Relaxed structures: TaNi2Al5

In TaNi2Al5, one Ta atom in 5 was replaced by Zr or W. All runs used one cell of 40 atoms, in which the atoms and the lattice relaxed.

TaNi2Al5 (I4/mmm), relaxed in r2SCAN+rVV10+SOC:
{"group": "I4/mmm", "cell": {"a": 3.93, "c": 14.141}, "sites": [["Al", "2b", 0, 0, 0.5], ["Al", "8g", 0, 0.5, 0.1459], ["Ni", "4e", 0, 0, 0.2437], ["Ta", "2a", 0, 0, 0]]}

Zr substituting for Ta in TaNi2Al5 (I4/mmm), 1 in 5, relaxed in r2SCAN:
{"group": "I4/m", "cell": {"a": 8.832, "c": 14.217}, "sites": [["Al", "2b", 0, 0, 0.5], ["Al", "8g", 0, 0.5, 0.1461], ["Al", "8h", 0.101, 0.6968, 0], ["Al", "16i", 0.0995, 0.1993, 0.3536], ["Al", "16i", 0.1008, 0.2014, 0.1469], ["Ni", "4e", 0, 0, 0.2418], ["Ni", "16i", 0.0999, 0.6993, 0.2571], ["Ta", "8h", 0.1005, 0.7003, 0.5], ["Zr", "2a", 0, 0, 0]]}

Zr substituting for Ta in TaNi2Al5 (I4/mmm), 1 in 5, relaxed in PBEsol:
{"group": "I4/m", "cell": {"a": 8.816, "c": 14.223}, "sites": [["Al", "2b", 0, 0, 0.5], ["Al", "8g", 0, 0.5, 0.1458], ["Al", "8h", 0.101, 0.6968, 0], ["Al", "16i", 0.0995, 0.1993, 0.3539], ["Al", "16i", 0.1008, 0.2014, 0.1466], ["Ni", "4e", 0, 0, 0.242], ["Ni", "16i", 0.0999, 0.6992, 0.2567], ["Ta", "8h", 0.1007, 0.7002, 0.5], ["Zr", "2a", 0, 0, 0]]}

Zr substituting for Ta in TaNi2Al5 (I4/mmm), 1 in 5, relaxed in r2SCAN+rVV10+SOC:
{"group": "I4/m", "cell": {"a": 8.813, "c": 14.194}, "sites": [["Al", "2b", 0, 0, 0.5], ["Al", "8g", 0, 0.5, 0.146], ["Al", "8h", 0.101, 0.6969, 0], ["Al", "16i", 0.0995, 0.1993, 0.3537], ["Al", "16i", 0.1008, 0.2014, 0.1469], ["Ni", "4e", 0, 0, 0.2419], ["Ni", "16i", 0.0999, 0.6993, 0.2569], ["Ta", "8h", 0.1004, 0.7003, 0.5], ["Zr", "2a", 0, 0, 0]]}

W substituting for Ta in TaNi2Al5 (I4/mmm), 1 in 5, relaxed in r2SCAN:
{"group": "I4/m", "cell": {"a": 8.798, "c": 14.118}, "sites": [["Al", "2b", 0, 0, 0.5], ["Al", "8g", 0, 0.5, 0.1458], ["Al", "8h", 0.0992, 0.7021, 0], ["Al", "16i", 0.0996, 0.1991, 0.1457], ["Al", "16i", 0.1005, 0.2006, 0.3543], ["Ni", "4e", 0, 0, 0.2448], ["Ni", "16i", 0.0994, 0.7006, 0.2561], ["Ta", "8h", 0.1006, 0.6999, 0.5], ["W", "2a", 0, 0, 0]]}

W substituting for Ta in TaNi2Al5 (I4/mmm), 1 in 5, relaxed in PBEsol:
{"group": "I4/m", "cell": {"a": 8.786, "c": 14.125}, "sites": [["Al", "2b", 0, 0, 0.5], ["Al", "8g", 0, 0.5, 0.1455], ["Al", "8h", 0.099, 0.7026, 0], ["Al", "16i", 0.0997, 0.1992, 0.1452], ["Al", "16i", 0.1005, 0.2006, 0.3546], ["Ni", "4e", 0, 0, 0.245], ["Ni", "16i", 0.0994, 0.7006, 0.2558], ["Ta", "8h", 0.1001, 0.7003, 0.5], ["W", "2a", 0, 0, 0]]}

W substituting for Ta in TaNi2Al5 (I4/mmm), 1 in 5, relaxed in r2SCAN+rVV10+SOC:
{"group": "I4/m", "cell": {"a": 8.779, "c": 14.095}, "sites": [["Al", "2b", 0, 0, 0.5], ["Al", "8g", 0, 0.5, 0.1457], ["Al", "8h", 0.0992, 0.702, 0], ["Al", "16i", 0.0997, 0.1992, 0.1456], ["Al", "16i", 0.1005, 0.2005, 0.3544], ["Ni", "4e", 0, 0, 0.2449], ["Ni", "16i", 0.0994, 0.7006, 0.2559], ["Ta", "8h", 0.1006, 0.6999, 0.5], ["W", "2a", 0, 0, 0]]}
